Tetragonal PdPt2Al3 from first principles

This crystal was built from PdNi2Al3 (P4/mmm) by replacing Ni by Pt.

The geometry is from r2SCAN (our DFT code, 500 eV cutoff) under symmetry constraints. Values from the hybrid HSE06 (our DFT code) follow a separate relaxation.

Computing times, on virtual CPUs of a shared Intel Xeon server
Method | k-points | One run
r2SCAN (our DFT code) | 12×12×4 | 76 s on 1 CPU
r2SCAN (VASP) | 12×12×4 | not given
OFR2 (VASP) | 12×12×4 | not given
r2SCAN+rVV10 (our DFT code) | 12×12×4 | 36 s on 1 CPU
HSE06 (our DFT code) | 10×10×3 | 89 s on 2 CPUs
One run is the wall time to compute the 6-atom cell from scratch, at fixed geometry with those k-points, plus any analysis of its bands, orbitals and charges, which differs between methods.

The plasma energy is the unscreened one, from the bands' slopes on the Fermi surface, which was sampled on a fine grid of its own, and not on the k-mesh. It is not the plasmon's energy, which is shifted by transitions between bands. Among metals that have been measured, Drude fits to optical data mostly come within 10% of such values for simple and noble metals. They are up to about 40% lower for transition metals and their compounds, and lower still for strongly correlated ones. The mean over directions is a root mean square. Spin-orbit coupling can matter with Pt: in tests on metals with 5d elements, it lowered the plasma energy by 5% typically and 17% at most. The product ρλ of resistivity and mean free path follows from the Fermi surface alone, which was sampled on a fine grid of its own, and not on the k-mesh. It assumes one mean free path λ for all electrons, and gives neither ρ nor λ by itself. The smaller it is, the less resistivity a thin film's or wire's surfaces add. As a guide to real films it is rough: among metals that have been measured, fits to resistivity against thickness match it for some, and are larger for most, at times tenfold. The mean over directions is a harmonic one. Spin-orbit coupling can matter with Pt: in tests on W and Pt, it raised ρλ by 10 to 25%. HSE06 tends to make a metal's bands too wide and its moments too large, so a GGA is often nearer to measurement.

The crystal is tetragonal (P4/mmm). Its primitive cell in POSCAR format:
PdPt2Al3
1.0
3.0769 0 0
0 3.0769 0
0 0 9.0919
Al Pt Pd
3 2 1
Direct
0.5 0.5 0.5
0.5 0.5 0.1667
0.5 0.5 0.8333
0 0 0.3341
0 0 0.6659
0 0 0

Property | Method and value
Formation energy (eV/atom) | r2SCAN gives −0.964, HSE06 gives −1.086
Volume per atom (Å³) | r2SCAN gives 14.35, HSE06 gives 14.33
Drude plasma energy (mean over directions), in eV | r2SCAN gives 7.45
Resistivity times mean free path, ρλ (mean over directions), in 10⁻¹⁶ Ω m² | r2SCAN gives 9.20

It has no band gap in r2SCAN. It has none in HSE06 either. The machine-learned potential SevenNet-l3i5 has no result, as it relaxes the crystal to another structure. The force field EAM has no result, as it relaxes the parent to another structure.

At 0 K, PBEsol in our DFT code finds an imaginary vibration in a supercell of 300 atoms, which may only come from too few k-points, though HSE06 finds no imaginary vibration at the zone centre.